Relaxed structures: Ga3Al2As3Sb2

A uniaxial stress strained Ga3Al2As3Sb2 along [110]. Positive strain is tensile. Indices refer to the conventional cell of the ordered crystal (I-4m2). The atoms and the rest of the lattice relaxed, so that the only stress is the imposed one.

Ga3Al2As3Sb2 (I-4m2), -0.75% uniaxial strain along [110], relaxed in PBE (VASP):
{"group": "F222", "cell": {"a": 5.901, "b": 5.959, "c": 29.688}, "sites": [["Al", "8h", 0.25, 0.25, 0.0469], ["As", "4a", 0, 0, 0], ["As", "8g", 0, 0, 0.2029], ["Ga", "4c", 0.25, 0.25, 0.25], ["Ga", "8h", 0.25, 0.25, 0.6557], ["Sb", "8g", 0, 0, 0.3985]]}

Ga3Al2As3Sb2 (I-4m2), +0.75% uniaxial strain along [110], relaxed in PBE (VASP):
{"group": "F222", "cell": {"a": 5.933, "b": 5.99, "c": 29.55}, "sites": [["Al", "8g", 0, 0, 0.2031], ["As", "4c", 0.25, 0.25, 0.25], ["As", "8h", 0.25, 0.25, 0.0471], ["Ga", "4a", 0, 0, 0], ["Ga", "8g", 0, 0, 0.4057], ["Sb", "8h", 0.25, 0.25, 0.6485]]}

Ga3Al2As3Sb2 (I-4m2), +1.5% uniaxial strain along [110], relaxed in PBE (VASP):
{"group": "F222", "cell": {"a": 5.92, "b": 6.035, "c": 29.483}, "sites": [["Al", "8g", 0, 0, 0.2969], ["As", "4d", 0.25, 0.25, 0.75], ["As", "8h", 0.25, 0.25, 0.5471], ["Ga", "4b", 0, 0, 0.5], ["Ga", "8g", 0, 0, 0.0943], ["Sb", "8h", 0.25, 0.25, 0.1485]]}

Ga3Al2As3Sb2 (I-4m2), +1.5% uniaxial strain along [110], other dimensions held, relaxed in PBE (VASP):
{"group": "F222", "cell": {"a": 5.946, "b": 6.035, "c": 29.618}, "sites": [["Al", "8g", 0, 0, 0.2969], ["As", "4d", 0.25, 0.25, 0.75], ["As", "8h", 0.25, 0.25, 0.5471], ["Ga", "4b", 0, 0, 0.5], ["Ga", "8g", 0, 0, 0.0944], ["Sb", "8h", 0.25, 0.25, 0.1486]]}
